Relaxed structures: RuCuAl2

In RuCuAl2, one Cu atom in 8 was replaced by Co, Pd or Pt. All runs used one cell of 32 atoms, in which the atoms and the lattice relaxed.

RuCuAl2 (Cmme), relaxed in PBEsol (VASP):
{"group": "Cmme", "cell": {"a": 5.06, "b": 8.126, "c": 5.109}, "sites": [["Al", "4b", 0.25, 0, 0.5], ["Al", "4g", 0, 0.25, 0.8174], ["Cu", "4a", 0.25, 0, 0], ["Ru", "4g", 0, 0.25, 0.3137]]}

Co substituting for Cu in RuCuAl2 (Cmme), 1 in 8, spin-polarized, relaxed in PBEsol (VASP):
{"group": "F222", "cell": {"a": 10.129, "b": 10.208, "c": 16.21}, "sites": [["Al", "4c", 0.25, 0.25, 0.25], ["Al", "4d", 0.25, 0.25, 0.75], ["Al", "8f", 0, 0.2466, 0.5], ["Al", "8h", 0.25, 0.25, 0.501], ["Al", "8j", 0.0002, 0.25, 0.25], ["Al", "16k", 0.1237, 0.091, 0.6235], ["Al", "16k", 0.1239, 0.0917, 0.1251], ["Co", "4b", 0, 0, 0.5], ["Cu", "4a", 0, 0, 0], ["Cu", "8e", 0.2494, 0, 0.5], ["Cu", "8g", 0, 0, 0.2505], ["Cu", "8i", 0.25, 0.0006, 0.75], ["Ru", "16k", 0.1251, 0.1564, 0.8747], ["Ru", "16k", 0.1268, 0.1568, 0.376]]}

Pd substituting for Cu in RuCuAl2 (Cmme), 1 in 8, relaxed in PBEsol (VASP):
{"group": "F222", "cell": {"a": 10.151, "b": 10.237, "c": 16.294}, "sites": [["Al", "4c", 0.25, 0.25, 0.25], ["Al", "4d", 0.25, 0.25, 0.75], ["Al", "8f", 0, 0.2491, 0], ["Al", "8h", 0.25, 0.25, 0.0005], ["Al", "8j", 0.0001, 0.25, 0.75], ["Al", "16k", 0.1236, 0.0913, 0.1258], ["Al", "16k", 0.1251, 0.0911, 0.6249], ["Cu", "4a", 0, 0, 0], ["Cu", "8e", 0.2438, 0, 0], ["Cu", "8g", 0, 0, 0.2505], ["Cu", "8i", 0.25, 0.0003, 0.75], ["Pd", "4b", 0, 0, 0.5], ["Ru", "16k", 0.1258, 0.1567, 0.875], ["Ru", "16k", 0.1273, 0.1585, 0.3736]]}

Pt substituting for Cu in RuCuAl2 (Cmme), 1 in 8, relaxed in PBEsol (VASP):
{"group": "F222", "cell": {"a": 10.16, "b": 10.248, "c": 16.281}, "sites": [["Al", "4c", 0.25, 0.25, 0.25], ["Al", "4d", 0.25, 0.25, 0.75], ["Al", "8f", 0, 0.2489, 0], ["Al", "8h", 0.25, 0.25, 0.0002], ["Al", "8j", 0, 0.25, 0.75], ["Al", "16k", 0.1233, 0.0913, 0.126], ["Al", "16k", 0.1253, 0.0913, 0.6248], ["Cu", "4a", 0, 0, 0], ["Cu", "8e", 0.2432, 0, 0], ["Cu", "8g", 0, 0, 0.2508], ["Cu", "8i", 0.25, 0.0004, 0.75], ["Pt", "4b", 0, 0, 0.5], ["Ru", "16k", 0.1258, 0.1567, 0.8749], ["Ru", "16k", 0.1279, 0.1588, 0.3738]]}
